Relaxed structures: TlAlF4

A uniaxial stress strained TlAlF4 along [001]. Positive strain is tensile. The atoms and the rest of the lattice relaxed, so that the only stress is the imposed one.

TlAlF4 (P4/mmm), -1.5% uniaxial strain along [001], relaxed in PBEsol (VASP):
{"group": "P4/mmm", "cell": {"a": 3.655, "c": 6.225}, "sites": [["Al", "1a", 0, 0, 0], ["F", "2f", 0, 0.5, 0], ["F", "2g", 0, 0, 0.2854], ["Tl", "1d", 0.5, 0.5, 0.5]]}

TlAlF4 (P4/mmm), +1.5% uniaxial strain along [001], relaxed in PBEsol (VASP):
{"group": "P4/mmm", "cell": {"a": 3.638, "c": 6.415}, "sites": [["Al", "1a", 0, 0, 0], ["F", "2f", 0, 0.5, 0], ["F", "2g", 0, 0, 0.2795], ["Tl", "1d", 0.5, 0.5, 0.5]]}

TlAlF4 (P4/mmm), +3% uniaxial strain along [001], relaxed in PBEsol (VASP):
{"group": "P4/mmm", "cell": {"a": 3.631, "c": 6.509}, "sites": [["Al", "1a", 0, 0, 0], ["F", "2f", 0, 0.5, 0], ["F", "2g", 0, 0, 0.2765], ["Tl", "1d", 0.5, 0.5, 0.5]]}

TlAlF4 (P4/mmm), +3% uniaxial strain along [001], other dimensions held, relaxed in PBEsol (VASP):
{"group": "P4/mmm", "cell": {"a": 3.646, "c": 6.509}, "sites": [["Al", "1a", 0, 0, 0], ["F", "2f", 0, 0.5, 0], ["F", "2g", 0, 0, 0.2763], ["Tl", "1d", 0.5, 0.5, 0.5]]}
